Relaxed structures: Tl2O3

In Tl2O3, every Tl atom was replaced by Ga, Y, In or Bi. Each began in the structure of Tl2O3, and the atoms and the lattice relaxed within its symmetry.

Bi2O3 (R-3c), held on the lattice of Tl2O3, relaxed in PBE (VASP):
{"group": "R-3c", "cell": {"a": 5.857, "c": 15.223}, "sites": [["Bi", "12c", 0, 0, 0.1381], ["O", "18e", 0, 0.2721, 0.25]]}
